Relaxed structures: NbW2Ge2Si4

In NbW2Ge2Si4, every W atom was replaced by V, Mo or Ta. Each began in the structure of NbW2Ge2Si4, and the atoms and the lattice relaxed within its symmetry.

NbW2Ge2Si4 (Fmm2), relaxed in vdW-DF3-opt1 (Quantum ESPRESSO):
{"group": "Fmm2", "cell": {"a": 4.638, "b": 8.075, "c": 13.888}, "sites": [["Ge", "8c", 0, 0.166, 0.8337], ["Nb", "4a", 0, 0, 0.6657], ["Si", "8c", 0, 0.1634, 0.165], ["Si", "8c", 0, 0.1635, 0.5006], ["W", "4a", 0, 0, 0.0011], ["W", "4a", 0, 0, 0.3346]]}

NbW2Ge2Si4 (Fmm2), relaxed in HSE06 (our DFT code):
{"group": "Fmm2", "cell": {"a": 4.618, "b": 8.028, "c": 13.827}, "sites": [["Ge", "8c", 0, 0.1663, 0.8337], ["Nb", "4a", 0, 0, 0.6654], ["Si", "8c", 0, 0.1635, 0.1649], ["Si", "8c", 0, 0.1636, 0.5007], ["W", "4a", 0, 0, 0.0013], ["W", "4a", 0, 0, 0.3346]]}

NbV2Ge2Si4 (Fmm2), relaxed in PBEsol (our DFT code):
{"group": "Fmm2", "cell": {"a": 4.544, "b": 8.026, "c": 13.612}, "sites": [["Ge", "8c", 0, 0.166, 0.8362], ["Nb", "4a", 0, 0, 0.6658], ["Si", "8c", 0, 0.1631, 0.4991], ["Si", "8c", 0, 0.1634, 0.1643], ["V", "4a", 0, 0, 0.0012], ["V", "4a", 0, 0, 0.3338]]}

NbV2Ge2Si4 (Fmm2), relaxed in HSE06 (our DFT code):
{"group": "Fmm2", "cell": {"a": 4.549, "b": 8.012, "c": 13.612}, "sites": [["Ge", "8c", 0, 0.1657, 0.8365], ["Nb", "4a", 0, 0, 0.6658], ["Si", "8c", 0, 0.1624, 0.4987], ["Si", "8c", 0, 0.1627, 0.1643], ["V", "4a", 0, 0, 0.0016], ["V", "4a", 0, 0, 0.3335]]}

NbMo2Ge2Si4 (Fmm2), relaxed in PBEsol (our DFT code):
{"group": "Fmm2", "cell": {"a": 4.602, "b": 8.046, "c": 13.782}, "sites": [["Ge", "8c", 0, 0.1663, 0.8341], ["Mo", "4a", 0, 0, 0.001], ["Mo", "4a", 0, 0, 0.3348], ["Nb", "4a", 0, 0, 0.6656], ["Si", "8c", 0, 0.1636, 0.5004], ["Si", "8c", 0, 0.1638, 0.1647]]}

NbMo2Ge2Si4 (Fmm2), relaxed in HSE06 (our DFT code):
{"group": "Fmm2", "cell": {"a": 4.606, "b": 8.032, "c": 13.797}, "sites": [["Ge", "8c", 0, 0.166, 0.8342], ["Mo", "4a", 0, 0, 0.0011], ["Mo", "4a", 0, 0, 0.3349], ["Nb", "4a", 0, 0, 0.6655], ["Si", "8c", 0, 0.163, 0.5003], ["Si", "8c", 0, 0.1633, 0.1647]]}

NbTa2Ge2Si4 (Fmm2), relaxed in PBEsol (our DFT code):
{"group": "Fmm2", "cell": {"a": 4.66, "b": 8.252, "c": 13.973}, "sites": [["Ge", "8c", 0, 0.168, 0.8329], ["Nb", "4a", 0, 0, 0.6654], ["Si", "8c", 0, 0.1655, 0.1651], ["Si", "8c", 0, 0.1658, 0.5019], ["Ta", "4a", 0, 0, 0.0007], ["Ta", "4a", 0, 0, 0.3341]]}

NbTa2Ge2Si4 (Fmm2), relaxed in vdW-DF3-opt1 (Quantum ESPRESSO):
{"group": "Fmm2", "cell": {"a": 4.689, "b": 8.287, "c": 14.06}, "sites": [["Ge", "8c", 0, 0.1674, 0.8328], ["Nb", "4a", 0, 0, 0.6657], ["Si", "8c", 0, 0.1649, 0.1652], ["Si", "8c", 0, 0.1651, 0.5019], ["Ta", "4a", 0, 0, 0.0004], ["Ta", "4a", 0, 0, 0.3341]]}

NbTa2Ge2Si4 (Fmm2), relaxed in HSE06 (our DFT code):
{"group": "Fmm2", "cell": {"a": 4.676, "b": 8.252, "c": 14.017}, "sites": [["Ge", "8c", 0, 0.168, 0.8327], ["Nb", "4a", 0, 0, 0.6653], ["Si", "8c", 0, 0.1653, 0.1652], ["Si", "8c", 0, 0.1656, 0.502], ["Ta", "4a", 0, 0, 0.0006], ["Ta", "4a", 0, 0, 0.3344]]}
